Relaxed structures: AuInCl4

Hydrostatic pressure was applied to AuInCl4. The atoms and the lattice relaxed at each pressure.

AuInCl4 (C2/m), at 0.5 GPa, relaxed in PBE+D3(BJ) (GPAW):
{"group": "C2/m", "cell": {"a": 11.507, "b": 3.79, "c": 6.955, "beta": 100.19}, "sites": [["Au", "2d", 0, 0.5, 0.5], ["Cl", "4i", 0.117, 0, 0.3412], ["Cl", "4i", 0.1316, 0.5, 0.9081], ["In", "2a", 0, 0, 0]]}

AuInCl4 (C2/m), at 1 GPa, relaxed in PBE+D3(BJ) (GPAW) (doubtful):
{"group": "C2/m", "cell": {"a": 11.377, "b": 3.78, "c": 6.898, "beta": 100.85}, "sites": [["Au", "2d", 0, 0.5, 0.5], ["Cl", "4i", 0.1205, 0, 0.344], ["Cl", "4i", 0.1323, 0.5, 0.9071], ["In", "2a", 0, 0, 0]]}

AuInCl4 (C2/m), at 2 GPa, relaxed in PBE+D3(BJ) (GPAW) (doubtful):
{"group": "C2/m", "cell": {"a": 11.192, "b": 3.759, "c": 6.812, "beta": 101.64}, "sites": [["Au", "2d", 0, 0.5, 0.5], ["Cl", "4i", 0.1257, 0, 0.3472], ["Cl", "4i", 0.1334, 0.5, 0.9049], ["In", "2a", 0, 0, 0]]}
